CsRb5C2O6F2 (Pm)

CsRb5C2O6F2 was derived from Tl3CO3F (P21/m) by replacing 83.3% of the Tl by Rb in an ordered pattern, then replacing Tl by Cs.

The geometry is from r2SCAN (500 eV cutoff) under symmetry constraints. Values from the hybrid HSE06 and PBEsol follow a separate relaxation.

Computing times, on virtual CPUs of a shared Intel Xeon server
Method | k-points | One run
r2SCAN | 4×4×4 | 3.3 min on 1 CPU
PBEsol | 4×4×4 | 94 s on 1 CPU
r2SCAN+D3(BJ)-ATM | 4×4×4 | 5.5 min on 2 CPUs
HSE06 | 3×3×3 | 1.8 min on 2 CPUs
HISS+SOC | 3×3×3 | 3.6 min on 12 CPUs
One run is the wall time to compute the 16-atom cell from scratch, at fixed geometry with those k-points, plus any analysis of its bands, orbitals and charges, which differs between methods. Semilocal runs correct the energies, forces and stresses of HSE06 and HISS+SOC for a coarse k-mesh, and a single run's time leaves them out.

The formation energy's elemental references include diamond-cubic C. The HSE06 k-mesh is coarse, which can put its gap about 0.05 eV off.

The crystal is monoclinic (Pm). Its primitive cell in POSCAR format:
CsRb5C2O6F2
1.0
7.6524 0 -0.0808
0 6.0144 0
-3.8921 0 6.7065
C O F Rb Cs
2 6 2 5 1
Direct
0.6676 0.75 0.3303
0.3324 0.25 0.667
0.4964 0.75 0.1614
0.5068 0.25 0.8326
0.6686 0.75 0.4981
0.326 0.25 0.4968
0.8374 0.75 0.331
0.165 0.25 0.6707
0.9935 0.5026 0.9983
0.9935 0.9974 0.9983
0.1057 0.75 0.7747
0.8918 0.25 0.225
0.2234 0.75 0.3329
0.7755 0.25 0.6685
0.6594 0.75 0.888
0.3569 0.25 0.1264

At 0 K, r2SCAN finds it unstable, with imaginary vibration at the zone centre (down to 40i cm⁻¹).

Band gap (eV): r2SCAN gives 4.11, HSE06 gives 4.90, PBEsol gives 3.45
Formation energy (eV/atom): r2SCAN gives −2.119, HSE06 gives −1.993, PBEsol gives −1.996
Volume per atom (Å³): r2SCAN gives 19.17, HSE06 gives 20.03, PBEsol gives 18.99
Harmonic-mean electron mass (m_e): r2SCAN gives 0.555, HSE06 gives 0.562, PBEsol gives 0.534
Mean electronic permittivity: r2SCAN gives 2.35, PBEsol gives 2.48

In r2SCAN the gap is direct; the valence edge is mainly O p.